Relaxed structures: GeSi5N8

Shear strain was applied to GeSi5N8 between [001] and [010]. The strain is the decrease of the right angle between them, in hundredths of a radian. Indices refer to the conventional cell of the ordered crystal (Pm). On the hexagonal axes of the simpler crystal in which Si and Ge aren't told apart, [001] is of the type <11-20> and [010] is of the type <0001>. Only the atoms relaxed in the strained cells.

GeSi5N8 (Pm), +1.12% shear strain between [001] and [010], relaxed in PBE (VASP):
14
Lattice="-3.8351 -0.0215 -6.7018 0.0165 2.956 0 7.7377 0.0434 0.0067" pbc="T T T"
N 1.487 0.019 -6.491
Si 1.457 1.498 -5.526
Ge -1.6 1.459 -5.155
N -2.542 -0.014 -4.682
N 2.841 1.506 -4.455
N 0.095 1.482 -4.439
Si 3.631 0.025 -3.951
Si 0.247 1.476 -2.702
N 1.059 2.951 -2.197
N 3.906 2.976 -2.231
N 6.362 1.512 -2.002
Si 5.502 0.037 -1.544
Si 2.5 2.959 -1.205
N 2.481 1.481 -0.283

GeSi5N8 (Pm), +2.25% shear strain between [001] and [010], relaxed in PBE (VASP):
14
Lattice="-3.8351 -0.0431 -6.7018 0.0332 2.956 0 7.7377 0.0872 0.0067" pbc="T T T"
N 1.488 0.039 -6.491
Si 1.466 1.518 -5.526
Ge -1.591 1.44 -5.155
N -2.508 2.927 -4.682
N 2.849 1.534 -4.456
N 0.104 1.487 -4.439
Si 3.631 0.05 -3.951
Si 0.255 1.474 -2.702
N 1.075 2.946 -2.197
N 3.922 2.997 -2.231
N 6.37 1.547 -2.003
Si 5.502 0.075 -1.544
Si 2.516 2.961 -1.205
N 2.488 1.483 -0.283

GeSi5N8 (Pm), +3.38% shear strain between [001] and [010], relaxed in PBE (VASP):
14
Lattice="-3.8351 -0.0648 -6.7018 0.0499 2.956 0 7.7377 0.1309 0.0067" pbc="T T T"
N 1.489 0.059 -6.492
Si 1.476 1.538 -5.526
Ge -1.582 1.422 -5.154
N -2.491 2.913 -4.681
N 2.858 1.562 -4.456
N 0.113 1.491 -4.44
Si 3.632 0.074 -3.951
Si 0.263 1.472 -2.702
N 1.091 2.942 -2.197
N 3.938 3.017 -2.231
N 6.378 1.582 -2.004
Si 5.501 0.113 -1.545
Si 2.532 2.964 -1.204
N 2.495 1.486 -0.282
